Relaxed structures from a DFT study of interstitial Mg in SiO2 (P3221)

They can include metastable forms and reference structures, such as a clean host or a free molecule. Learned potentials proposed many of the starting structures, and made any amorphous part.

A periodic cell (MgO108Si54), relaxed in r2SCAN:
163
Lattice="7.3794 -4.2605 -10.8317 0 8.521 -10.8317 7.3794 4.2605 10.8317" pbc="T T T"
O 8.913 5.527 -17.662
O 5.677 3.592 -16.931
Si 6.19 2.212 -16.273
O 7.625 2.498 -15.592
O 5.279 6.626 -15.625
O 7.746 5.769 -15.32
Si 6.349 6.044 -14.563
Si 8.662 1.988 -14.467
Si 11.135 6.178 -14.415
O 8.161 0.573 -13.866
O 5.8 4.658 -13.927
O 10.548 4.836 -13.757
O 6.557 7.077 -13.367
O 11.208 7.357 -13.314
O 8.741 3.027 -13.232
Si 7.239 0.004 -12.665
Si 4.853 4.185 -12.714
Si 9.67 4.173 -12.578
O 4.025 5.464 -12.131
O 6.323 1.164 -12.021
O 8.71 5.281 -11.912
O 8.273 7.868 -11.574
O 8.178 -0.587 -11.491
O 5.719 3.633 -11.468
O 13.08 7.871 -11.515
O 3.415 7.984 -11.48
O 10.657 3.574 -11.449
Si 3.812 6.478 -10.924
Si 8.712 6.506 -10.861
Si 8.673 -1.946 -10.802
Si 6.269 2.253 -10.828
O 7.726 2.5 -10.186
O 10.176 6.687 -10.221
O 5.205 6.944 -10.157
O 2.774 5.936 -9.847
O 7.629 -2.5 -9.712
O 10.164 1.685 -9.666
O 12.642 6.025 -9.658
O 7.669 6.125 -9.668
O 5.286 1.751 -9.647
Si 1.348 6.262 -9.127
Si 6.186 -2.258 -9.028
Si 3.809 1.995 -9.04
Si 8.72 1.97 -9.02
Si 11.169 6.219 -9.039
Si 6.239 6.329 -8.996
O 5.645 4.948 -8.454
O 8.027 9.208 -8.484
O 3.512 9.262 -8.472
O 8.168 0.59 -8.391
O 10.664 4.835 -8.385
O 13.049 9.132 -8.399
O 1.565 7.502 -8.12
O 3.852 3.13 -7.886
O 8.794 3.09 -7.852
O 11.176 7.359 -7.892
O 6.235 7.468 -7.852
O 6.3 -1.162 -7.845
Si 2.463 8.603 -7.388
Si 7.242 -0.014 -7.211
Si 4.773 4.282 -7.248
Si 9.695 4.271 -7.223
Si 12.115 8.494 -7.242
Si 7.211 8.613 -7.227
O 8.742 5.46 -6.677
O 6.325 1.151 -6.584
O 3.858 5.43 -6.589
O 13.685 5.352 -6.598
O 11.177 9.625 -6.581
O 6.316 9.765 -6.54
O 11.018 1.183 -6.342
O 0.777 3.581 -6.151
O 3.275 7.951 -6.165
O 3.38 -0.611 -6.053
O 5.771 3.674 -6.14
O 8.178 7.959 -6.117
O 8.174 -0.631 -6.039
O 10.575 3.74 -5.976
Si 8.759 -2.043 -5.525
Si 3.765 6.584 -5.46
Si 8.672 6.553 -5.485
Si 3.804 -2.031 -5.419
Si 1.298 2.245 -5.439
Si 6.259 2.297 -5.447
Si 11.088 2.385 -5.27
O 10.188 -1.853 -4.805
O 2.754 2.52 -4.798
O 7.707 2.546 -4.786
O 10.109 6.783 -4.795
O 5.208 6.904 -4.821
O 12.599 2.573 -4.741
O 7.637 6.036 -4.361
O 5.224 1.818 -4.308
O 12.54 5.964 -4.297
O 2.735 6.1 -4.318
O 10.147 10.307 -4.256
O 5.233 10.077 -4.138
O 10.155 1.947 -4.038
Si 3.772 2.016 -3.654
Si 6.195 6.296 -3.692
Si 13.601 2.012 -3.605
Si 11.095 6.231 -3.635
Si 8.623 2.049 -3.543
Si 8.717 10.506 -3.548
O 5.556 4.913 -3.185
O 3.251 0.61 -3.029
O 8.138 0.606 -3.042
O 13.08 0.619 -2.982
O 10.514 4.873 -2.993
O 8.217 9.112 -2.913
O 3.798 3.097 -2.462
O 6.342 7.324 -2.455
O 11.21 7.341 -2.452
O 13.676 3.094 -2.405
O 8.604 3.151 -2.366
O 8.858 11.586 -2.334
Si 7.24 -0.111 -1.895
Si 4.784 4.259 -1.922
Si 2.37 0.034 -1.82
Si 12.137 -0.016 -1.833
Si 9.611 4.265 -1.788
Si 7.242 8.479 -1.781
O 6.125 0.801 -1.285
O 11.221 1.128 -1.174
O 3.84 5.35 -1.188
O 6.269 9.619 -1.182
O 1.499 1.168 -1.099
O 8.728 5.433 -1.12
O 5.887 3.642 -0.952
O 10.602 3.636 -0.675
O 8.157 7.906 -0.579
Si 11.114 2.254 -0.024
Si 3.809 6.438 0.009
Si 6.224 10.754 -0.034
Si 8.73 6.536 0.062
Mg 5.113 0.469 0.197
Si 6.275 3.602 0.639
O 10.244 6.771 0.586
O 7.705 10.999 0.557
O 12.551 2.523 0.662
O 7.704 2.756 0.699
O 5.258 6.607 0.663
O 2.691 2.642 0.766
O 10.092 1.728 1.11
O 5.219 2.207 1.161
O 7.861 6.038 1.314
Si 8.667 2.069 1.781
Si 6.284 6.007 1.812
Si 3.771 2.297 1.904
O 10.646 4.885 2.444
O 8.245 9.224 2.484
O 6.33 7.433 2.737
O 8.866 3.039 3.061
O 3.788 3.322 3.114
O 5.839 5.097 3.108
Si 7.222 8.481 3.516
Si 9.768 4.238 3.64
Si 4.706 4.375 3.948
O 8.793 5.322 4.306
O 5.477 3.6 5.131
Si 6.184 2.23 5.574
O 7.642 2.519 6.204
O 7.678 6.038 6.579

A periodic cell (MgO108Si54, charge +1, atomic moments summing to 0.5 μB), relaxed in r2SCAN:
163
Lattice="7.3794 -4.2605 -10.8317 0 8.521 -10.8317 7.3794 4.2605 10.8317" pbc="T T T"
Mg 7.325 4.939 -18.553
O 8.878 5.411 -17.404
O 5.968 3.714 -17.231
Si 6.294 2.342 -16.328
O 7.757 2.534 -15.671
O 10.3 6.597 -15.597
O 7.729 6.004 -15.118
Si 8.682 1.98 -14.44
Si 11.272 6.122 -14.394
Si 6.271 6.256 -14.437
O 8.101 0.618 -13.815
O 10.708 4.754 -13.761
O 5.753 4.889 -13.762
O 8.738 3.105 -13.284
O 11.252 7.264 -13.27
O 6.346 7.402 -13.312
Si 7.187 -0.015 -12.631
Si 9.692 4.221 -12.615
Si 4.775 4.289 -12.614
O 6.267 1.145 -11.998
O 3.84 5.44 -11.973
O 8.771 5.416 -12.042
O 3.232 7.946 -11.453
O 8.153 7.901 -11.453
O 8.105 -0.646 -11.447
O 5.68 3.634 -11.446
O 10.554 3.605 -11.398
O 12.977 7.93 -11.43
Si 8.565 -2.033 -10.76
Si 6.201 2.241 -10.816
Si 11.103 2.209 -10.802
Si 8.678 6.505 -10.846
Si 3.775 6.569 -10.824
Si 13.546 6.551 -10.832
O 10.135 6.732 -10.193
O 5.23 6.777 -10.178
O 7.653 2.447 -10.144
O 5.193 1.725 -9.666
O 10.102 1.651 -9.661
O 7.676 5.976 -9.69
O 7.509 -2.489 -9.588
O 12.591 5.998 -9.646
O 2.754 6.12 -9.638
Si 5.946 -1.885 -9.114
Si 8.653 1.908 -8.994
Si 3.727 1.968 -9.05
Si 6.228 6.231 -9.027
Si 11.114 6.199 -9.031
Si 1.29 6.347 -9.039
O 8.151 9.11 -8.455
O 12.86 9.314 -8.48
O 8.112 0.516 -8.363
O 10.581 4.822 -8.4
O 5.685 4.853 -8.392
O 3.458 9.124 -8.312
O 1.333 7.639 -7.962
O 3.775 3.104 -7.902
O 6.293 7.35 -7.862
O 8.76 3.015 -7.818
O 11.181 7.315 -7.846
O 6.673 -1.579 -7.479
Si 7.239 8.509 -7.263
Si 12.042 8.541 -7.298
Si 4.768 4.181 -7.241
Si 9.666 4.206 -7.214
Si 2.511 8.521 -7.19
Si 7.346 -0.142 -7.097
O 11.241 1.15 -6.604
O 8.733 5.358 -6.576
O 6.324 9.664 -6.605
O 6.282 0.917 -6.511
O 3.864 5.308 -6.519
O 13.658 5.377 -6.539
O 11.154 9.541 -6.435
O 3.274 -0.675 -6.087
O 5.711 3.48 -6.139
O 0.789 3.603 -6.055
O 10.645 3.643 -6.058
O 8.184 7.891 -6.111
O 3.256 7.781 -6.021
O 8.43 -0.542 -5.946
Si 3.774 -2.019 -5.361
Si 6.218 2.125 -5.43
Si 1.311 2.221 -5.397
Si 11.18 2.257 -5.43
Si 3.804 6.41 -5.354
Si 8.686 6.515 -5.447
Si 8.821 -1.974 -5.339
O 5.263 -1.807 -4.782
O 7.693 2.39 -4.845
O 2.783 2.478 -4.792
O 12.649 2.475 -4.805
O 5.251 6.747 -4.756
O 10.144 6.791 -4.827
O 10.185 1.75 -4.266
O 12.616 6.319 -4.331
O 5.218 1.698 -4.232
O 2.777 5.954 -4.203
O 7.712 6.047 -4.247
O 5.354 10.178 -4.204
O 10.188 10.332 -4.146
Si 8.713 1.996 -3.659
Si 3.76 1.985 -3.603
Si 13.606 1.976 -3.601
Si 6.261 6.265 -3.588
Si 11.151 6.363 -3.648
Si 8.694 10.533 -3.576
O 13.052 0.605 -2.953
O 5.714 4.879 -2.984
O 10.711 4.945 -3.016
O 8.157 9.14 -2.97
O 3.171 0.64 -2.937
O 8.233 0.636 -2.939
O 8.735 3.22 -2.606
O 3.844 3.117 -2.455
O 13.637 3.111 -2.457
O 11.18 7.462 -2.465
O 6.298 7.381 -2.42
O 8.707 11.633 -2.393
Si 9.685 4.323 -1.917
Si 2.252 0.016 -1.768
Si 7.265 0.022 -1.807
Si 12.078 -0.02 -1.823
Si 4.769 4.274 -1.825
Si 7.221 8.547 -1.796
O 10.988 1.061 -1.316
O 8.758 5.487 -1.288
O 6.314 1.171 -1.2
O 3.816 5.403 -1.182
O 6.288 9.708 -1.17
O 1.278 1.103 -1.083
O 10.522 3.622 -0.731
O 5.727 3.685 -0.667
O 8.143 7.953 -0.607
Si 11.044 2.206 -0.169
Si 8.678 6.53 -0.057
Si 6.253 2.298 -0.046
O 12.593 2.318 0.236
O 7.706 2.522 0.608
O 10.135 6.736 0.596
O 2.644 2.402 0.749
O 5.179 6.708 0.675
O 7.617 11.096 0.679
O 5.223 1.81 1.095
O 10.153 1.763 1.116
O 7.678 5.98 1.087
Si 3.803 2.02 1.798
Si 8.693 1.984 1.768
Si 6.25 6.239 1.787
O 10.568 4.859 2.433
O 5.789 4.869 2.503
O 8.209 9.292 2.569
O 6.368 7.416 2.89
O 3.861 3.14 2.952
O 8.755 3.057 2.974
Si 9.677 4.213 3.614
Si 4.809 4.257 3.631
Si 7.252 8.527 3.633
O 8.739 5.334 4.295
O 5.684 3.604 4.826
Si 6.28 2.231 5.423
O 7.749 2.501 6.036
O 7.705 5.998 6.624

A periodic cell (MgO108Si54, charge +2), relaxed in r2SCAN:
163
Lattice="7.3794 -4.2605 -10.8317 0 8.521 -10.8317 7.3794 4.2605 10.8317" pbc="T T T"
O 8.668 5.371 -17.322
O 5.614 3.683 -16.866
Si 6.177 2.33 -16.199
O 10.051 6.669 -15.472
O 7.546 2.704 -15.329
O 7.572 5.941 -14.967
Si 8.72 1.942 -14.463
Si 6.058 6.444 -14.534
Si 11.205 6.266 -14.415
O 8.194 0.604 -13.788
O 5.569 5.023 -13.82
O 10.813 4.847 -13.716
Mg 7.368 4.333 -13.398
O 6.162 7.508 -13.358
O 8.906 3.116 -13.283
O 11.241 7.381 -13.257
Si 7.246 -0.058 -12.64
Si 9.925 4.218 -12.565
Si 4.662 4.261 -12.644
O 8.73 5.279 -12.1
O 6.312 1.107 -12.022
O 5.981 3.632 -11.832
O 3.81 5.316 -11.84
O 8.12 7.792 -11.608
O 8.178 -0.636 -11.468
O 3.266 7.876 -11.519
O 13.104 7.946 -11.458
O 10.685 3.634 -11.319
Si 6.303 2.261 -10.904
Si 8.681 6.471 -10.902
Si 3.769 6.552 -10.774
O 10.156 6.658 -10.308
O 7.75 2.456 -10.229
O 5.264 6.772 -10.221
O 5.216 1.976 -9.776
O 7.687 5.944 -9.758
O 12.617 6.02 -9.692
O 7.712 -2.5 -9.639
O 10.178 1.708 -9.594
O 2.792 6.11 -9.581
Si 3.754 2.09 -9.087
Si 11.146 6.237 -9.076
Si 6.259 6.253 -9.053
Si 6.239 -2.263 -9.026
Si 8.704 1.967 -8.99
Si 1.302 6.293 -8.992
O 5.73 4.865 -8.433
O 10.611 4.874 -8.409
O 13.086 9.13 -8.395
O 8.207 9.17 -8.386
O 8.163 0.603 -8.322
O 3.188 9.194 -8.347
O 8.733 3.128 -7.871
O 3.814 3.164 -7.886
O 6.36 7.377 -7.909
O 11.182 7.383 -7.933
O 6.283 -1.156 -7.845
O 1.328 7.399 -7.81
Si 4.782 4.285 -7.256
Si 12.098 8.532 -7.268
Si 7.196 -0.013 -7.175
Si 9.669 4.279 -7.232
Si 2.268 8.551 -7.194
Si 7.247 8.552 -7.246
O 3.879 5.478 -6.657
O 11.143 9.689 -6.667
O 6.27 1.152 -6.56
O 11.195 1.179 -6.581
O 8.725 5.436 -6.621
O 6.283 9.692 -6.632
O 13.79 5.494 -6.506
O 3.179 -0.562 -6.125
O 5.684 3.665 -6.072
O 10.603 3.683 -6.054
O 0.828 3.716 -5.996
O 8.14 7.936 -6.049
O 3.223 7.953 -6.031
O 8.057 -0.662 -5.948
Si 3.677 -1.959 -5.529
Si 3.784 6.554 -5.47
Si 1.337 2.288 -5.436
Si 6.224 2.296 -5.414
Si 11.137 2.298 -5.416
Si 8.649 6.537 -5.438
Si 8.621 -2.036 -5.336
O 5.175 -1.683 -4.943
O 2.791 2.507 -4.78
O 7.694 2.542 -4.797
O 12.606 2.521 -4.789
O 5.199 6.781 -4.754
O 10.116 6.765 -4.798
O 2.72 5.986 -4.374
O 7.662 6.023 -4.265
O 5.235 10.296 -4.295
O 10.158 10.308 -4.286
O 5.251 1.796 -4.221
O 10.145 1.796 -4.24
O 12.562 6.04 -4.224
Si 13.621 1.974 -3.657
Si 3.778 2.013 -3.601
Si 8.678 2.035 -3.62
Si 11.078 6.24 -3.625
Si 6.213 6.266 -3.603
Si 8.682 10.524 -3.645
O 3.25 0.619 -2.984
O 8.131 0.641 -3.002
O 13.098 0.597 -3.005
O 5.679 4.889 -2.958
O 10.566 4.877 -2.965
O 8.169 9.135 -3.007
O 13.705 3.081 -2.477
O 11.151 7.381 -2.457
O 8.757 11.629 -2.47
O 3.813 3.126 -2.425
O 8.717 3.115 -2.42
O 6.275 7.398 -2.45
Si 2.31 -0.006 -1.827
Si 12.178 0.026 -1.806
Si 7.186 0.054 -1.843
Si 4.758 4.265 -1.786
Si 9.649 4.263 -1.778
Si 7.219 8.551 -1.832
O 1.381 1.124 -1.153
O 11.24 1.179 -1.189
O 6.301 9.721 -1.206
O 6.277 1.158 -1.133
O 3.832 5.431 -1.14
O 8.722 5.415 -1.136
O 8.136 7.937 -0.654
O 5.68 3.659 -0.608
O 10.629 3.67 -0.639
Si 1.328 2.242 0.014
Si 6.219 2.282 0.03
Si 11.172 2.287 -0.011
Si 8.67 6.566 -0.002
Si 6.249 10.811 -0.01
Si 3.824 6.465 0.101
O 2.792 2.502 0.628
O 7.703 2.501 0.608
O 12.636 2.518 0.631
O 10.151 6.854 0.571
O 7.706 11.031 0.646
O 5.282 6.742 0.694
O 10.17 1.773 1.149
O 5.237 1.766 1.208
O 7.743 6.085 1.231
Si 3.768 2.029 1.826
Si 8.708 2.03 1.779
Si 6.285 6.29 1.881
O 10.659 4.937 2.361
O 5.751 4.904 2.495
O 8.18 9.154 2.458
O 8.744 3.199 2.891
O 3.824 3.164 2.972
O 6.312 7.424 3.04
Si 9.68 4.348 3.514
Si 4.767 4.299 3.622
Si 7.276 8.561 3.656
O 8.776 5.516 4.154
O 5.689 3.678 4.793
Si 6.236 2.283 5.372
O 7.701 2.502 6.007
O 7.698 6 6.526

A periodic cell (MgO48Si24, charge +2), relaxed in r2SCAN:
73
Lattice="-4.9196 -8.521 0 -9.8392 0 0 0 0 -10.8317" pbc="T T T"
Si -6.171 -2.086 -10.764
Si -8.573 -6.145 -10.691
O -12.004 -6.103 -10.263
O -7.085 -5.95 -10.134
O -4.734 -1.856 -10.08
O -9.654 -1.685 -10.105
O -2.27 -2.648 -9.895
O -4.646 -6.77 -9.668
O -7.236 -2.607 -9.671
O -9.553 -6.702 -9.551
Si -11.074 -6.559 -9.019
Si -6.091 -6.543 -8.996
Si -3.639 -2.422 -9.043
Si -8.65 -2.293 -8.967
O -6.651 -7.961 -8.462
O -11.588 -7.974 -8.444
O -4.072 -3.832 -8.399
O -9.296 -3.638 -8.359
O -3.414 -1.347 -7.862
O -11.11 -5.459 -7.827
O -6.01 -5.501 -7.769
O -8.496 -1.225 -7.767
Si -2.564 -0.119 -7.258
Si -10.112 -4.375 -7.179
Si -5.04 -4.347 -7.202
Si -7.548 -0.035 -7.225
O -5.922 -3.097 -6.677
O -13.388 -7.409 -6.569
O -8.458 -7.578 -6.539
O -10.997 -3.306 -6.325
O -9.074 -5.037 -6.141
O -1.521 -0.693 -6.139
O -6.556 -0.602 -6.073
O -4.176 -4.92 -5.958
Si -8.545 -6.391 -5.452
Si -5.953 -1.981 -5.527
Si -13.454 -6.319 -5.384
Si -10.968 -2.037 -5.372
O -4.489 -1.753 -4.883
O -7.086 -6.1 -4.818
O -12.008 -6.071 -4.719
O -9.543 -1.823 -4.568
O -6.902 -2.522 -4.31
O -4.625 -6.893 -4.23
O -9.521 -6.826 -4.232
O -2.059 -2.171 -4
Si -10.965 -6.528 -3.581
Si -6.076 -6.503 -3.649
Si -8.312 -2.392 -3.628
Si -3.657 -2.143 -3.57
O -11.475 -7.883 -2.86
O -6.623 -7.902 -2.916
O -8.801 -3.756 -2.942
O -4.111 -3.535 -2.921
Mg -10.476 -1.117 -2.697
O -5.993 -5.36 -2.53
O -10.849 -5.338 -2.475
O -8.439 -1.184 -2.484
O -3.752 -0.974 -2.443
Si -7.73 -8.389 -1.766
Si -9.872 -4.25 -1.822
Si -5.07 -4.243 -1.813
Si -7.506 -0.01 -1.745
O -10.692 -2.872 -1.402
O -13.493 -7.474 -1.163
O -8.538 -7.226 -1.084
O -6.052 -3.153 -1.146
O -1.701 -0.652 -0.828
O -4.135 -4.924 -0.694
O -6.656 -0.682 -0.573
O -9.135 -4.769 -0.497
Si -3.654 -6.304 -0.015
Si -1.188 -2 -0.025

A periodic cell (MgO108Si54), relaxed in r2SCAN:
163
Lattice="7.3794 -4.2605 -10.8317 0 8.521 -10.8317 7.3794 4.2605 10.8317" pbc="T T T"
Mg 7.385 4.903 -18.454
O 9.046 5.308 -17.389
O 5.979 3.699 -17.233
Si 6.29 2.315 -16.355
O 7.743 2.489 -15.678
O 7.736 6.132 -15.093
Si 11.073 6.24 -14.482
Si 8.675 1.973 -14.439
Si 6.29 6.29 -14.419
O 8.122 0.591 -13.813
O 5.816 4.884 -13.759
O 10.585 4.851 -13.798
O 8.699 3.097 -13.283
O 11.154 7.353 -13.299
O 6.321 7.407 -13.249
Si 7.198 -0.04 -12.635
Si 9.645 4.243 -12.639
Si 4.811 4.283 -12.643
O 6.286 1.135 -12.02
O 3.87 5.435 -12.011
O 8.714 5.389 -11.985
O 5.672 3.616 -11.452
O 10.56 3.598 -11.467
O 3.227 7.92 -11.465
O 13.012 7.884 -11.497
O 8.108 -0.672 -11.45
O 8.119 7.895 -11.387
Si 13.552 6.517 -10.851
Si 6.215 2.229 -10.832
Si 11.087 2.212 -10.832
Si 3.787 6.544 -10.845
Si 8.655 6.492 -10.806
Si 8.575 -2.036 -10.719
O 7.66 2.464 -10.168
O 10.126 6.74 -10.191
O 5.231 6.75 -10.173
O 5.201 1.689 -9.696
O 10.092 1.667 -9.684
O 2.762 6.058 -9.678
O 7.674 5.967 -9.629
O 12.591 6.022 -9.648
O 7.554 -2.439 -9.498
Si 3.733 1.914 -9.085
Si 1.302 6.304 -9.069
Si 6.042 -1.695 -8.986
Si 8.636 1.887 -9.001
Si 6.213 6.228 -8.998
Si 11.121 6.253 -9.025
O 8.058 0.509 -8.422
O 10.592 4.889 -8.364
O 3.499 9.055 -8.401
O 8.162 9.125 -8.393
O 12.908 9.488 -8.366
O 5.664 4.863 -8.342
O 3.765 3.068 -7.96
O 1.373 7.575 -7.989
O 8.761 3.04 -7.861
O 6.275 7.373 -7.861
O 11.217 7.422 -7.898
Si 12.076 8.618 -7.271
Si 7.273 -0.291 -7.177
Si 4.777 4.089 -7.235
Si 9.652 4.219 -7.226
Si 2.59 8.455 -7.236
Si 7.21 8.521 -7.227
O 7.13 -1.904 -6.687
O 11.244 1.178 -6.646
O 8.709 5.365 -6.581
O 13.662 5.377 -6.598
O 6.282 9.67 -6.58
O 6.186 0.746 -6.511
O 3.86 5.124 -6.414
O 11.152 9.532 -6.352
O 5.739 3.323 -6.207
O 3.388 7.639 -6.158
O 3.243 -0.684 -6.063
O 8.584 -0.277 -6.069
O 0.777 3.615 -6.065
O 10.615 3.646 -6.062
O 8.122 7.879 -6.062
Si 8.618 -1.847 -5.565
Si 6.188 1.964 -5.46
Si 1.308 2.244 -5.397
Si 11.158 2.255 -5.45
Si 3.833 6.324 -5.354
Si 8.668 6.502 -5.433
Si 3.734 -2.013 -5.298
O 10.124 -1.808 -4.832
O 7.639 2.272 -4.831
O 2.758 2.516 -4.75
O 12.63 2.497 -4.825
O 5.281 6.67 -4.759
O 10.131 6.795 -4.834
O 5.172 -1.765 -4.654
O 12.597 6.258 -4.379
O 10.192 1.75 -4.266
O 5.163 1.626 -4.242
O 2.781 5.982 -4.185
O 7.732 5.993 -4.217
O 5.191 10.249 -4.238
O 10.095 10.335 -4.133
Si 8.705 1.934 -3.676
Si 11.148 6.346 -3.668
Si 3.733 1.956 -3.585
Si 13.585 1.976 -3.628
Si 6.272 6.2 -3.576
Si 8.611 10.524 -3.551
O 13.035 0.598 -2.998
O 5.714 4.814 -2.985
O 10.686 4.943 -3.016
O 8.101 9.112 -2.967
O 3.072 0.634 -2.937
O 8.295 0.595 -2.88
O 8.719 3.193 -2.649
O 13.633 3.094 -2.46
O 11.218 7.456 -2.502
O 3.867 3.054 -2.408
O 6.289 7.31 -2.404
O 8.641 11.607 -2.348
Si 9.648 4.297 -1.943
Si 7.276 0.01 -1.779
Si 12.081 -0.017 -1.841
Si 4.773 4.24 -1.806
Si 7.192 8.493 -1.787
Si 2.201 -0.01 -1.741
O 8.7 5.452 -1.321
O 11.146 1.134 -1.206
O 6.348 1.205 -1.216
O 3.812 5.376 -1.188
O 6.25 9.634 -1.15
O 1.237 1.059 -1.011
O 10.474 3.632 -0.729
O 5.747 3.702 -0.634
O 8.147 7.918 -0.613
Si 11.087 2.29 -0.083
Si 8.66 6.482 -0.076
Si 6.28 2.305 -0.041
O 12.566 2.631 0.448
O 7.729 2.509 0.623
O 10.128 6.648 0.557
O 5.167 6.72 0.647
O 7.631 11.05 0.645
O 2.683 2.397 0.719
O 5.253 1.797 1.089
O 7.657 5.952 1.073
O 10.172 1.789 1.169
Si 3.824 1.986 1.782
Si 8.699 1.989 1.804
Si 6.223 6.222 1.761
O 10.592 4.809 2.428
O 5.745 4.85 2.453
O 8.21 9.235 2.516
O 3.864 3.098 2.943
O 6.356 7.384 2.881
O 8.727 3.08 2.996
Si 9.68 4.216 3.624
Si 4.776 4.253 3.604
Si 7.247 8.508 3.598
O 8.774 5.374 4.283
O 5.676 3.637 4.794
Si 6.188 2.251 5.439
O 7.645 2.502 6.089
O 7.686 6.007 6.602

A periodic cell (MgO48Si24), relaxed in r2SCAN:
73
Lattice="-4.9196 -8.521 0 -9.8392 0 0 0 0 -10.8317" pbc="T T T"
Si -13.405 -6.37 -10.821
Si -5.942 -2.062 -10.796
O -7.053 -5.941 -10.258
O -9.47 -1.877 -10.286
O -11.952 -6.172 -10.155
O -4.5 -1.824 -10.125
O -4.62 -6.742 -9.658
O -6.995 -2.486 -9.651
O -9.446 -6.743 -9.619
O -2.056 -2.576 -9.594
Si -6.092 -6.466 -9.059
Si -8.474 -2.227 -9.06
Si -10.898 -6.495 -8.976
Si -3.51 -2.322 -8.947
O -6.653 -7.846 -8.44
O -4.068 -3.691 -8.309
O -8.953 -3.566 -8.324
O -11.295 -7.871 -8.206
O -8.446 -0.969 -8.022
O -6.031 -5.361 -7.888
O -10.892 -5.263 -7.938
O -3.431 -1.203 -7.783
Si -7.5 -8.473 -7.219
Si -12.443 -8.427 -7.236
Si -5.096 -4.253 -7.188
Si -9.944 -4.187 -7.194
O -6.049 -3.039 -6.663
O -8.502 -7.394 -6.581
O -10.749 -2.927 -6.58
O -13.273 -7.228 -6.544
O -9.015 -4.871 -6.073
O -1.555 -0.461 -6.057
O -4.305 -4.825 -5.925
O -6.927 -0.692 -5.892
Si -8.688 -6.301 -5.391
Si -6.181 -2.074 -5.39
Si -1.124 -1.869 -5.402
Si -13.161 -6.001 -5.315
O -11.719 -5.149 -5.153
O -4.75 -1.771 -4.724
O -7.289 -6.105 -4.616
O -9.512 -1.588 -4.613
Mg -13.246 -8.332 -4.447
O -9.844 -6.821 -4.407
O -4.722 -6.836 -4.384
O -7.175 -2.694 -4.262
O -2.198 -2.348 -4.314
Si -11.386 -6.396 -3.951
Si -6.121 -6.574 -3.622
Si -3.654 -2.247 -3.626
Si -8.586 -2.456 -3.519
O -11.71 -8.068 -3.086
O -9.28 -3.797 -3.056
O -4.087 -3.665 -2.995
O -6.536 -7.977 -2.917
O -11.173 -5.544 -2.518
O -5.959 -5.438 -2.476
O -3.579 -1.161 -2.437
O -8.402 -1.353 -2.344
Si -10.207 -4.447 -1.87
Si -4.982 -4.337 -1.824
Si -2.591 -0.069 -1.78
Si -7.455 -0.135 -1.747
O -11.026 -3.242 -1.165
O -13.366 -7.585 -1.055
O -8.422 -7.447 -1.122
O -5.883 -3.205 -1.105
O -9.18 -5 -0.747
O -4.012 -5.006 -0.722
O -6.423 -0.68 -0.646
O -1.67 -0.734 -0.635
Si -8.518 -6.277 -0.025
Si -10.969 -2.115 -0.006

A periodic cell (MgO48Si24, charge +1, atomic moments summing to 0.5 μB), relaxed in r2SCAN:
73
Lattice="-4.9196 -8.521 0 -9.8392 0 0 0 0 -10.8317" pbc="T T T"
Si -13.573 -6.482 -10.817
Si -1.115 -1.87 -10.741
O -4.406 -2.34 -10.557
Mg -2.995 -3.891 -10.325
O -9.435 -1.757 -10.253
O -7.177 -6.024 -10.135
O -12.258 -5.876 -9.998
O -4.797 -7.037 -9.769
O -9.718 -6.692 -9.792
O -6.965 -2.52 -9.713
O -2.174 -2.184 -9.54
Si -8.426 -2.264 -9.076
Si -6.157 -6.561 -9.007
Si -11.058 -6.436 -8.961
Si -3.788 -1.855 -8.928
O -4.008 -3.516 -8.451
O -9.007 -3.623 -8.433
O -11.505 -7.827 -8.32
O -6.76 -7.845 -8.261
O -5.822 -5.37 -7.988
O -10.943 -5.247 -7.882
O -8.393 -1.14 -7.926
O -3.478 -1.241 -7.422
Si -4.942 -4.21 -7.295
Si -9.968 -4.121 -7.227
Si -7.517 -0.011 -7.192
Si -7.586 -8.444 -7.001
O -13.394 -7.389 -6.591
O -5.939 -3.119 -6.65
O -10.847 -2.914 -6.627
O -8.597 -7.31 -6.453
O -4.043 -4.857 -6.115
O -9.074 -4.758 -6.047
O -6.639 -0.672 -6.012
O -1.631 -0.412 -5.862
Si -13.43 -6.254 -5.443
Si -8.557 -6.119 -5.362
Si -6.136 -2.091 -5.417
Si -1.166 -1.885 -5.382
O -11.974 -6.042 -4.778
O -7.038 -5.946 -4.846
O -9.568 -1.649 -4.699
O -4.748 -1.851 -4.643
O -7.21 -2.701 -4.356
O -4.606 -6.758 -4.293
O -2.211 -2.523 -4.315
O -9.48 -6.491 -4.091
Si -6.092 -6.593 -3.711
Si -10.999 -6.451 -3.563
Si -8.576 -2.275 -3.605
Si -3.64 -2.34 -3.591
O -6.694 -7.963 -3.117
O -11.378 -7.9 -2.972
O -4.092 -3.752 -2.911
O -9.345 -3.497 -2.883
O -6.016 -5.583 -2.45
O -8.275 -1.205 -2.442
O -3.528 -1.241 -2.407
O -11.116 -5.369 -2.347
Si -5.144 -4.389 -1.868
Si -2.609 -0.035 -1.869
Si -7.318 -0.091 -1.819
Si -10.137 -4.252 -1.717
O -6.167 -3.293 -1.291
O -13.196 -7.515 -1.113
O -8.443 -7.444 -1.143
O -11.14 -3.291 -0.787
O -1.531 -0.605 -0.789
O -9.057 -4.895 -0.717
O -6.347 -0.718 -0.691
O -4.221 -5.038 -0.627
Si -5.977 -2.183 -0.122
Si -8.585 -6.278 -0.036
